NaBaP (F-43m)

NaBaP was derived from KBaP (F-43m) by replacing K by Na.

HSE06: hybrid DFT (VASP), gave the structure
r2SCAN: meta-GGA DFT (VASP), relaxed for itself
RPA@r2SCAN: random-phase approximation (VASP), at the HSE06 geometry
PET-OMAD-S: machine-learned potential, relaxed for itself

Computing times, on virtual CPUs of a shared Intel Xeon server
Method | k-points | One run
HSE06 (VASP) | 3×3×3 | not given
r2SCAN (VASP) | 7×7×7 | not given
SCAN (GPAW) | 7×7×7 | 78 s on 2 CPUs
RS-DDH (VASP) | 4×4×4 | not given
RPA@r2SCAN (VASP) | n/a | not given
HSE06+BSE (VASP) | 7×7×7 | not given
PET-OMAD-S | n/a | under 1 s on 1 CPU
One run is the wall time to compute the 3-atom cell from scratch, at fixed geometry with those k-points, plus any analysis of its bands, orbitals and charges, which differs between methods. One run of RS-DDH (VASP) leaves out the run for its permittivity. Semilocal runs correct the energies, forces and stresses of HSE06 (VASP) for a coarse k-mesh, and a single run's time leaves them out. The time of a method with +BSE in its name includes its semilocal bands and screening, but not the run whose gap it borrows. The RPA's time for a cell covers about twenty starts of its program, on the primitive cell and several k-meshes, which count as one run.

The formation energy's elemental references include orthorhombic P. The RPA's numerical error is about 5 meV per atom in a crystal with a clear gap and 15 in one without, or at times three times that, so it doesn't resolve smaller differences. Optical values are for the mean permittivity over polarisations, from direct transitions, broadened by 0.1 eV or more, and lack excitons, local fields and phonons. They have a k-mesh of their own (16×16×16), which can leave them a few per cent off. For HSE06 they come from its own bands, often on a coarser mesh. The onset of absorption is not the band gap. In tests on known crystals, it was typically 23% too low in PBEsol and 8% too low in r2SCAN, but 9% too high with the hybrid HSE06. In tests on transparent crystals, the index at 589 nm was typically 11% too high in PBEsol and 6% too high in r2SCAN, and 3 or 4% off with the hybrid HSE06. The HSE06 k-mesh is coarse, which can put its gap about 0.05 eV off.

Band gap (eV): HSE06 gives 1.84, r2SCAN gives 1.56
Formation energy (eV/atom): HSE06 gives −0.857, r2SCAN gives −0.936, RPA@r2SCAN gives −0.918, PET-OMAD-S gives −0.748
Volume per atom (Å³): HSE06 gives 32.55, r2SCAN gives 32.76, PET-OMAD-S gives 31.85
Onset of strong absorption (10 per μm), in eV: HSE06 gives 2.61, r2SCAN gives 2.27
Reflectance at 589 nm (%): HSE06 gives 22.1, r2SCAN gives 27.6
Refractive index at 589 nm: HSE06 gives 2.77, r2SCAN gives 3.19

In HSE06 the gap is indirect; the conduction edge is mainly P s and Na s. All-electron WC in the program Elk disagrees on the band gap, giving 1.07 eV. Excitons were added by the Bethe-Salpeter equation (HSE06+BSE, in VASP), on r2SCAN bands moved rigidly to the gap of HSE06. In tests, such excitons' binding energies lay 10 to 90% above those of published calculations. The ions are held still. In a polar crystal their screening weakens the real binding, at times severalfold if it is well under 1 eV. In HSE06+BSE, the lowest direct exciton's binding energy is 0.40 eV. The binding energy counts from the smallest direct gap, and that exciton is dark or weak.

At 0 K, PBEsol in the program GPAW finds no imaginary vibration at the zone centre.

data_NaBaP
_symmetry_space_group_name_H-M 'F-43m'
_symmetry_Int_Tables_number 216
_cell_length_a 7.31
_cell_length_b 7.31
_cell_length_c 7.31
_cell_angle_alpha 90
_cell_angle_beta 90
_cell_angle_gamma 90
loop_
_atom_site_label
_atom_site_fract_x
_atom_site_fract_y
_atom_site_fract_z
P1 0.25 0.25 0.25
Na1 0 0 0
Ba1 0 0 0.5